Relaxed structures: MgVN2

In MgVN2, the spins of the V atoms were started parallel, alternating in sign from one plane of V to the next, or absent. Indices refer to the conventional cell of the ordered crystal (R-3m). On the cubic axes of the simpler crystal in which Mg and V aren't told apart, (0001) is of the type {111}, (11-20) is of the type {110} and (10-11) is of the type {311}. The atoms, the lattice and the sizes of the moments relaxed in each state.

MgVN2 (R-3m), spins ferromagnetic, relaxed in PBEsol:
{"group": "R-3m", "cell": {"a": 2.888, "c": 14.967}, "sites": [["Mg", "3a", 0, 0, 0], ["N", "6c", 0, 0, 0.2435], ["V", "3b", 0, 0, 0.5]]}

MgVN2 (R-3m), spins ferromagnetic, relaxed in r2SCAN (doubtful):
{"group": "R-3m", "cell": {"a": 2.928, "c": 14.894}, "sites": [["Mg", "3a", 0, 0, 0], ["N", "6c", 0, 0, 0.2431], ["V", "3b", 0, 0, 0.5]]}

MgVN2 (R-3m), spins alternating (0001) planes, relaxed in PBEsol:
{"group": "R-3m", "cell": {"a": 2.889, "c": 14.961}, "sites": [["Mg", "3a", 0, 0, 0], ["N", "6c", 0, 0, 0.2435], ["V", "3b", 0, 0, 0.5]]}

MgVN2 (R-3m), spins alternating (0001) planes, relaxed in r2SCAN:
{"group": "R-3m", "cell": {"a": 2.931, "c": 14.864}, "sites": [["Mg", "3a", 0, 0, 0], ["N", "6c", 0, 0, 0.2431], ["V", "3b", 0, 0, 0.5]]}

MgVN2 (R-3m), spins alternating (11-20) planes, relaxed in PBEsol:
{"group": "R-3m", "cell": {"a": 2.887, "c": 14.972}, "sites": [["Mg", "3a", 0, 0, 0], ["N", "6c", 0, 0, 0.2435], ["V", "3b", 0, 0, 0.5]]}

MgVN2 (started in R-3m), spins alternating (11-20) planes, relaxed in r2SCAN:
{"group": "C2/m", "cell": {"a": 5.046, "b": 2.913, "c": 5.26, "beta": 108.8}, "sites": [["Mg", "2a", 0, 0, 0], ["N", "4i", 0.2425, 0, 0.7306], ["V", "2d", 0, 0.5, 0.5]]}

MgVN2 (R-3m), spins alternating (10-11) planes, relaxed in PBEsol:
{"group": "R-3m", "cell": {"a": 2.887, "c": 14.972}, "sites": [["Mg", "3a", 0, 0, 0], ["N", "6c", 0, 0, 0.2435], ["V", "3b", 0, 0, 0.5]]}

MgVN2 (R-3m), no spin, relaxed in PBEsol:
{"group": "R-3m", "cell": {"a": 2.887, "c": 14.973}, "sites": [["Mg", "3a", 0, 0, 0], ["N", "6c", 0, 0, 0.2435], ["V", "3b", 0, 0, 0.5]]}

MgVN2 (R-3m), no spin, relaxed in r2SCAN:
{"group": "R-3m", "cell": {"a": 2.903, "c": 14.959}, "sites": [["Mg", "3a", 0, 0, 0], ["N", "6c", 0, 0, 0.2436], ["V", "3b", 0, 0, 0.5]]}
